Monoclinic VAu5 from first principles

The starting structure is a calculated one from the Alexandria database (agm001193489).

Structure relaxed by r2SCAN in our DFT code. Also run on that structure: PBEsol+SOC (VASP). Relaxed separately: the hybrid HSE06 (our DFT code) and PBEsol (our DFT code).

Computing times, on virtual CPUs of a shared AMD EPYC server
Method | k-points | One run
r2SCAN (our DFT code) | 6×6×5 | 2 min on 2 CPUs
PBEsol (our DFT code) | 6×6×5 | 77 s on 2 CPUs
PBEsol+SOC (VASP) | 6×6×5 | not given
r2SCAN (our DFT code, second run) | 6×6×5 | 85 s on 2 CPUs
HSE06 (our DFT code) | 6×6×5 | 2.4 min on 16 CPUs
HSEsol (our DFT code) | 6×6×5 | 2.3 min on 16 CPUs
PBEsol+DMFT (w2dynamics) | 8×8×6 | not given
One run is the wall time to compute the 12-atom cell from scratch, at fixed geometry with those k-points, plus any analysis of its bands, orbitals and charges, which differs between methods. DMFT's k-points and times are for primitive cells, which can have fewer atoms, and one run covers its bands and all the iterations of its loop.

To within 0.02 Å, the relaxed crystal has the higher symmetry Cmmm. In a test of crystals so near a higher symmetry, about one in twenty had stopped over 1 meV per atom short of its minimum. r2SCAN tends to overstate a metal's moments. HSE06 tends to make a metal's bands too wide and its moments too large, so a GGA is often nearer to measurement. The density of states is a broadened average over interpolated bands, and can be 20% or more from the value at the Fermi level itself. Bulk VAu5 was computed with one antiparallel order, which can lower its symmetry. At its relaxed geometry under PBEsol, the parallel order ends about 80 meV per magnetic atom higher, and no other order was tried. The k-mesh alone can make changes of about 3% in the density of states, so its trend here is hardly resolved.

Property | Method and value
Formation energy (eV/atom) | r2SCAN gives −0.053, HSE06 gives −0.134, PBEsol gives 0.019
Volume per atom (Å³) | r2SCAN gives 17.22, HSE06 gives 17.43, PBEsol gives 16.64
Bulk modulus (GPa) | PBEsol gives 167
Density of states within 0.4 eV of E_F (states/eV per atom) | r2SCAN gives 0.47, HSE06 gives 0.28, PBEsol gives 0.69, PBEsol+SOC gives 0.71
Shear modulus (GPa) | PBEsol gives 37
Debye temperature from elasticity (K) | PBEsol gives 192

It has no band gap in r2SCAN. It has none in HSE06 or HSEsol either. The machine-learned potential SevenNet-l3i5 disagrees on the shear modulus, giving 17 GPa. Dynamical mean-field theory (PBEsol+DMFT in w2dynamics; U = 4.9 eV and J = 0.64 eV on V d) describes the paramagnet at 600 K. Such results depend on U and J. The paramagnet is a bad metal, in which d electrons of V scatter too strongly to form quasiparticles, so it has no mass enhancement. It has unscreened d moments of up to 3.2 μB.

At 0 K, r2SCAN finds no imaginary vibration at the zone centre.

Monoclinic, P2/m (No. 10), with a = 4.177 Å, b = 4.036 Å, c = 6.473 Å, β = 108.7°
V 1a (0, 0, 0)
Au 1e (1/2, 1/2, 0), 2m (0.662, 0, 0.326), 2n (0.162, 1/2, 0.325)